Computed properties of Ti2Ru3RhAl2 (P4/mmm)

The starting structure is that of RuAl (Pm-3m), with 1/2 of the Al replaced by Ti and 1/4 of the Ru replaced by Rh in one ordered arrangement.

How was it computed?
The geometry is from r2SCAN (VASP, 450 eV cutoff) under symmetry constraints. Values from PBEsol (GPAW), the machine-learned potential PET-OMAD-S and PBE (VASP) follow a separate relaxation.

Computing times, on virtual CPUs of a shared server
Method | k-points | One run
r2SCAN (VASP) | 13×13×3 | not given
r2SCAN (GPAW) | 13×13×3 | 2.3 min on 8 CPUs
PBEsol (GPAW) | 13×13×3 | 1.8 min on 6 CPUs
PBE (VASP) | 13×13×3 | not given
SCAN (VASP) | 13×13×3 | not given
PET-OMAD-S | n/a | under 1 s on 1 CPU
One run is the wall time to compute the 8-atom cell from scratch, at fixed geometry with those k-points, plus any analysis of its bands, orbitals and charges, which differs between methods.

The density of states is a broadened average over interpolated bands, and can be 20% or more from the value at the Fermi level itself.

Where are the atoms?
data_Ti2Ru3RhAl2
_symmetry_space_group_name_H-M 'P4/mmm'
_symmetry_Int_Tables_number 123
_cell_length_a 3.046
_cell_length_b 3.046
_cell_length_c 12.032
_cell_angle_alpha 90
_cell_angle_beta 90
_cell_angle_gamma 90
loop_
_atom_site_label
_atom_site_fract_x
_atom_site_fract_y
_atom_site_fract_z
Al1 0 0 0.117
Ti1 0 0 0.3644
Ru1 0.5 0.5 0.2484
Ru2 0.5 0.5 0
Rh1 0.5 0.5 0.5

What does the calculation predict?
Method | Formation energy (eV/atom) | Volume per atom (Å³) | Bulk modulus (GPa) | Density of states at E_F (states/eV per atom)
r2SCAN | −0.868 | 13.96 | n/a | 0.30
PBEsol | −0.762 | 13.80 | n/a | 0.34
PET-OMAD-S | −0.776 | 13.71 | 201 | n/a
PBE | −0.776 | 14.18 | n/a | 0.35

It has no band gap in r2SCAN.

What is known of its stability?
At 0 K, PET-OMAD-S finds no imaginary vibration in a supercell of 32 atoms.